Trigonal LuMn2O6 from first principles

LuMn2O6 was modelled from YMn2O6 (P-31m) by replacing Y by Lu.

Structure relaxed by PBEsol in a DFT program. Relaxed separately: the hybrid HSE06 and the machine-learned potential SevenNet-0.

Computing times, on virtual CPUs of a shared AMD EPYC server
Method | k-points | One run
PBEsol | 8×8×7 | 73 s on 1 CPU
r2SCAN | 8×8×7 | 78 s on 1 CPU
HSE06 | 8×8×7 | 1.8 min on 16 CPUs
SevenNet-0 | n/a | under 1 s on 1 CPU
One run is the wall time to compute the 9-atom cell from scratch, at fixed geometry with those k-points, plus any analysis of its bands, orbitals and charges, which differs between methods.

The formation energy's elemental references include antiferromagnetic fcc Mn. HSE06 tends to make a metal's bands too wide and its moments too large, so a GGA is often nearer to measurement. The density of states is a broadened average over interpolated bands, and can be 20% or more from the value at the Fermi level itself. Bulk LuMn2O6 was computed with parallel spins. At its relaxed geometry under PBEsol, the lower of two antiparallel starts ends about 35 meV per magnetic atom higher, and no other order was tried.

The crystal is trigonal (P-31m). Its primitive cell in POSCAR format:
LuMn2O6
1.0
4.8475 0 0
-2.4238 4.1981 0
0 0 4.7189
O Mn Lu
6 2 1
Direct
0.3647 0 0.2821
0.6353 0 0.7179
0 0.3647 0.2821
0 0.6353 0.7179
0.6353 0.6353 0.2821
0.3647 0.3647 0.7179
0.3333 0.6667 0.5
0.6667 0.3333 0.5
0 0 0

Formation energy (eV/atom): PBEsol gives −2.204, HSE06 gives −2.009
Spin moment per atom (μB): PBEsol gives 0.56, HSE06 gives 0.56
Volume per atom (Å³): PBEsol gives 10.67, HSE06 gives 10.92, SevenNet-0 gives 11.28
Bulk modulus (GPa): PBEsol gives 180, SevenNet-0 gives 145
Density of states at E_F (states/eV per atom): PBEsol gives 0.48, HSE06 gives 0.33
Shear modulus (GPa): PBEsol gives 79, SevenNet-0 gives 64

It has no band gap in PBEsol, and the states at the Fermi level are mainly O p and Mn d. It has none in HSE06 either. PBEsol+DMFT in the program w2dynamics has no result, as its self-consistent loop didn't settle.

At 0 K, PBEsol finds no imaginary vibration at the zone centre.